Relaxed structures: Ge3Si3C

A uniaxial stress strained Ge3Si3C along [001]. Positive strain is tensile. Indices refer to the conventional cell of the ordered crystal (Cm). The atoms and the rest of the lattice relaxed, so that the only stress is the imposed one.

Ge3Si3C (Cm), -2% uniaxial strain along [001], relaxed in PBEsol (GPAW):
{"group": "Cm", "cell": {"a": 12.374, "b": 3.703, "c": 10.951, "beta": 94.93}, "sites": [["C", "2a", 0.1346, 0, 0.5683], ["C", "2a", 0.2489, 0.5, 0.2507], ["Ge", "2a", 0.2054, 0.5, 0.8438], ["Ge", "2a", 0.2803, 0, 0.1648], ["Ge", "2a", 0.2919, 0, 0.5269], ["Ge", "2a", 0.3493, 0.5, 0.4057], ["Ge", "2a", 0.3968, 0.5, 0.8245], ["Ge", "2a", 0.43, 0, 0.6959], ["Si", "2a", 0.054, 0, 0.4106], ["Si", "2a", 0.1035, 0.5, 0.2982], ["Si", "2a", 0.1113, 0.5, 0.6431], ["Si", "2a", 0.1762, 0, 0.9688], ["Si", "2a", 0.4694, 0, 0.1336], ["Si", "2a", 0.4984, 0.5, 0.0154]]}

Ge3Si3C (Cm), -1% uniaxial strain along [001], relaxed in PBEsol (GPAW):
{"group": "Cm", "cell": {"a": 12.351, "b": 3.691, "c": 11.063, "beta": 95.22}, "sites": [["C", "2a", 0.1344, 0, 0.5677], ["C", "2a", 0.249, 0.5, 0.2511], ["Ge", "2a", 0.2049, 0.5, 0.8437], ["Ge", "2a", 0.2804, 0, 0.165], ["Ge", "2a", 0.2921, 0, 0.527], ["Ge", "2a", 0.3493, 0.5, 0.4057], ["Ge", "2a", 0.3968, 0.5, 0.8247], ["Ge", "2a", 0.4298, 0, 0.6962], ["Si", "2a", 0.0542, 0, 0.4106], ["Si", "2a", 0.1034, 0.5, 0.2981], ["Si", "2a", 0.1111, 0.5, 0.6431], ["Si", "2a", 0.1765, 0, 0.969], ["Si", "2a", 0.4697, 0, 0.1332], ["Si", "2a", 0.4984, 0.5, 0.0151]]}

Ge3Si3C (Cm), +1% uniaxial strain along [001], relaxed in PBEsol (GPAW):
{"group": "Cm", "cell": {"a": 12.3, "b": 3.67, "c": 11.287, "beta": 95.72}, "sites": [["C", "2a", 0.134, 0, 0.5667], ["C", "2a", 0.2493, 0.5, 0.2519], ["Ge", "2a", 0.2041, 0.5, 0.8434], ["Ge", "2a", 0.2806, 0, 0.1654], ["Ge", "2a", 0.2925, 0, 0.5272], ["Ge", "2a", 0.3491, 0.5, 0.4057], ["Ge", "2a", 0.3969, 0.5, 0.8251], ["Ge", "2a", 0.4295, 0, 0.6969], ["Si", "2a", 0.0544, 0, 0.4106], ["Si", "2a", 0.1031, 0.5, 0.2979], ["Si", "2a", 0.1108, 0.5, 0.6429], ["Si", "2a", 0.1771, 0, 0.9693], ["Si", "2a", 0.4702, 0, 0.1324], ["Si", "2a", 0.4983, 0.5, 0.0146]]}

Ge3Si3C (Cm), +2% uniaxial strain along [001], relaxed in PBEsol (GPAW):
{"group": "Cm", "cell": {"a": 12.275, "b": 3.66, "c": 11.398, "beta": 95.93}, "sites": [["C", "2a", 0.1338, 0, 0.5662], ["C", "2a", 0.2494, 0.5, 0.2522], ["Ge", "2a", 0.2037, 0.5, 0.8433], ["Ge", "2a", 0.2807, 0, 0.1656], ["Ge", "2a", 0.2928, 0, 0.5273], ["Ge", "2a", 0.349, 0.5, 0.4057], ["Ge", "2a", 0.397, 0.5, 0.8253], ["Ge", "2a", 0.4293, 0, 0.6972], ["Si", "2a", 0.0545, 0, 0.4106], ["Si", "2a", 0.103, 0.5, 0.2978], ["Si", "2a", 0.1107, 0.5, 0.6428], ["Si", "2a", 0.1774, 0, 0.9695], ["Si", "2a", 0.4705, 0, 0.1321], ["Si", "2a", 0.4983, 0.5, 0.0143]]}

Ge3Si3C (Cm), +2% uniaxial strain along [001], other dimensions held, relaxed in PBEsol (GPAW):
{"group": "Cm", "cell": {"a": 12.33, "b": 3.678, "c": 11.398, "beta": 95.62}, "sites": [["C", "2a", 0.1339, 0, 0.566], ["C", "2a", 0.2493, 0.5, 0.2525], ["Ge", "2a", 0.2039, 0.5, 0.8435], ["Ge", "2a", 0.2808, 0, 0.1656], ["Ge", "2a", 0.2928, 0, 0.5273], ["Ge", "2a", 0.3488, 0.5, 0.4057], ["Ge", "2a", 0.397, 0.5, 0.8252], ["Ge", "2a", 0.4291, 0, 0.6971], ["Si", "2a", 0.0546, 0, 0.4106], ["Si", "2a", 0.1029, 0.5, 0.2978], ["Si", "2a", 0.1106, 0.5, 0.643], ["Si", "2a", 0.1773, 0, 0.9695], ["Si", "2a", 0.4707, 0, 0.1321], ["Si", "2a", 0.4983, 0.5, 0.0142]]}
